Relaxed structures: La5YO9

In La5YO9, one La atom in 10 (7-fold site) was replaced by Ca, Sc or Sr. All runs used one cell of 30 atoms, in which the atoms and the lattice relaxed.

La5YO9 (P31m), relaxed in r2SCAN (VASP):
{"group": "P31m", "cell": {"a": 6.738, "c": 6.066}, "sites": [["La", "2b", "1/3", "2/3", 0.2489], ["La", "3c", 0, 0.3267, 0.7581], ["O", "1a", 0, 0, 0.6303], ["O", "2b", "1/3", "2/3", 0.6478], ["O", "3c", 0, 0.324, 0.3479], ["O", "3c", 0, 0.685, 0.0013], ["Y", "1a", 0, 0, 0.2545]]}

Ca substituting for La (7-fold site) in La5YO9 (P31m), 1 in 10, spin-polarized, relaxed in r2SCAN (VASP):
30
Lattice="6.7332 0 0.0133 -3.3666 5.8193 -0.0066 0.0237 0 12.078" pbc="T T T"
La 1.091 1.894 1.466
La 4.457 3.925 1.473
Ca 4.582 0 1.576
O 3.379 1.906 2.096
O 0.012 3.913 2.089
O 0.005 0 2.245
O 1.1 1.895 3.929
O 4.466 3.924 3.936
O 4.579 0 4.028
Y 0.018 0 4.489
La 3.379 1.923 4.508
La 0.012 3.896 4.501
O 2.118 0 6.016
O -1.034 1.868 6.047
O 2.332 3.951 6.054
La 4.559 0 7.51
La 1.121 1.91 7.515
La -2.246 3.909 7.508
O 3.386 1.928 8.184
O 0.019 3.891 8.177
O 6.748 0 8.287
O 4.557 0 9.975
O 1.109 1.902 9.974
O 4.476 3.917 9.981
Y 6.737 0 10.584
La 3.39 1.925 10.627
La 0.024 3.894 10.62
O 2.016 0 11.988
O -1.018 1.849 12.014
O 2.348 3.97 12.021

Ca substituting for La (7-fold site) in La5YO9 (P31m), 1 in 10, spin-polarized, relaxed in PBEsol (Quantum ESPRESSO):
30
Lattice="6.6909 0 0.0086 -3.3454 5.7863 -0.0043 0.0154 0 11.9466" pbc="T T T"
La 1.082 1.887 1.442
La 4.427 3.9 1.446
Ca 4.544 0 1.57
O 3.358 1.89 2.076
O 0.012 3.897 2.072
O 6.681 0 2.222
O 1.087 1.881 3.881
O 4.433 3.905 3.885
O 4.55 0 3.986
Y 0.018 0 4.438
La 3.353 1.914 4.464
La 0.008 3.872 4.46
O 2.107 0 5.948
O -1.037 1.872 5.984
O 2.308 3.915 5.988
La 4.523 0 7.42
La 1.11 1.903 7.428
La -2.235 3.883 7.424
O 3.362 1.915 8.097
O 0.016 3.871 8.093
O 0.01 0 8.177
O 4.529 0 9.863
O 1.097 1.889 9.859
O 4.442 3.898 9.863
Y 6.694 0 10.46
La 3.365 1.915 10.515
La 0.019 3.871 10.511
O 1.995 0 11.858
O -1.021 1.862 11.885
O 2.324 3.924 11.889

Sc substituting for La (7-fold site) in La5YO9 (P31m), 1 in 10, relaxed in r2SCAN (VASP):
30
Lattice="6.7413 0 0.0465 -3.3707 5.7237 -0.0232 0.0855 0 12.0955" pbc="T T T"
O -1.032 1.813 0.039
O 2.339 3.911 0.063
La 1.124 1.884 1.432
La -2.246 3.839 1.409
Sc 4.658 0 1.82
O 0.119 4.039 2.042
O 3.49 1.685 2.065
O 6.638 0 2.272
O 4.616 0 3.936
O 1.13 1.88 3.858
O 4.5 3.844 3.881
Y 0.04 0 4.511
La 3.379 1.895 4.541
La 0.008 3.829 4.518
O 2.15 0 5.958
O -0.998 1.804 5.986
O 2.373 3.92 6.01
La -2.202 3.839 7.533
La 4.627 0 7.567
La 1.169 1.885 7.556
O 3.414 1.889 8.201
O 0.043 3.834 8.178
O 0.058 0 8.302
O 4.613 0 10.031
O 1.154 1.894 10.004
O 4.525 3.83 10.028
Y 6.778 0 10.692
La 3.414 1.884 10.683
La 0.044 3.84 10.66
O 1.986 0 12.028

Sc substituting for La (7-fold site) in La5YO9 (P31m), 1 in 10, relaxed in PBEsol (Quantum ESPRESSO):
30
Lattice="6.6726 0 0.0144 -3.3363 5.7222 -0.0072 0.0277 0 12.0091" pbc="T T T"
O -1.009 1.926 0.009
O 2.327 3.796 0.016
La 1.092 1.882 1.41
La 4.428 3.84 1.417
Sc 4.543 0 1.861
O 3.445 1.692 2.072
O 0.108 4.03 2.065
O 6.522 0 2.21
O 1.087 1.867 3.829
O 4.423 3.855 3.836
O 4.538 0 3.918
Y 0.028 0 4.473
La 3.323 1.908 4.513
La -0.013 3.814 4.506
O 2.103 0 5.912
O -1.029 1.822 5.948
O 2.307 3.9 5.955
La 4.531 0 7.486
La 1.12 1.885 7.486
La -2.216 3.837 7.479
O 3.354 1.89 8.127
O 0.018 3.832 8.12
O 0.023 0 8.221
O 4.545 0 9.939
O 1.104 1.874 9.9
O 4.44 3.848 9.907
Y 6.696 0 10.541
La 3.357 1.894 10.587
La 0.021 3.829 10.58
O 1.911 0 11.953

Sr substituting for La (7-fold site) in La5YO9 (P31m), 1 in 10, spin-polarized, relaxed in r2SCAN (VASP):
30
Lattice="6.7363 0 -0.015 -3.3681 5.8616 0.0075 -0.0269 0 12.136" pbc="T T T"
Sr 4.512 0 1.445
La 1.068 1.904 1.485
La 4.436 3.958 1.478
O 3.319 2.004 2.151
O -0.049 3.858 2.158
O 0.037 0 2.279
O 1.075 1.9 3.996
O 4.443 3.961 3.989
O 4.55 0 4.053
Y -0.004 0 4.516
La 3.365 1.946 4.535
La -0.003 3.916 4.543
O 2.098 0 6.07
O -1.073 1.88 6.098
O 2.295 3.982 6.09
La 4.524 0 7.53
La 1.09 1.919 7.53
La -2.278 3.942 7.538
O 3.367 1.946 8.198
O -0.001 3.916 8.205
O -0.015 0 8.299
O 4.539 0 10.02
O 1.085 1.903 9.979
O -2.283 3.959 9.987
Y 0.005 0 10.582
La 3.363 1.965 10.626
La -0.005 3.896 10.633
O -1.053 1.916 12.04
O 2.315 3.945 12.032
O 1.988 0 12.056

Sr substituting for La (7-fold site) in La5YO9 (P31m), 1 in 10, spin-polarized, relaxed in PBEsol (Quantum ESPRESSO):
30
Lattice="6.6884 0 -0.0169 -3.3442 5.8302 0.0084 -0.0302 0 11.9995" pbc="T T T"
Sr 4.479 0 1.44
La 4.408 3.93 1.449
La 1.063 1.9 1.457
O 3.303 1.983 2.13
O -0.041 3.848 2.139
O 0.031 0 2.246
O 1.064 1.887 3.941
O 4.409 3.943 3.932
O 4.525 0 4.014
Y 0.005 0 4.46
La 3.342 1.935 4.493
La -0.002 3.895 4.501
O 2.089 0 5.994
O -1.075 1.9 6.034
O 2.269 3.931 6.025
La 4.484 0 7.439
La 1.079 1.915 7.439
La 4.423 3.915 7.431
O 3.339 1.931 8.111
O -0.005 3.899 8.119
O -0.016 0 8.196
O 4.508 0 9.903
O 1.068 1.891 9.863
O -2.277 3.94 9.872
Y 0.004 0 10.456
La 3.338 1.951 10.513
La -0.006 3.879 10.522
O 1.971 0 11.917
O -1.057 1.932 11.915
O 2.287 3.898 11.907
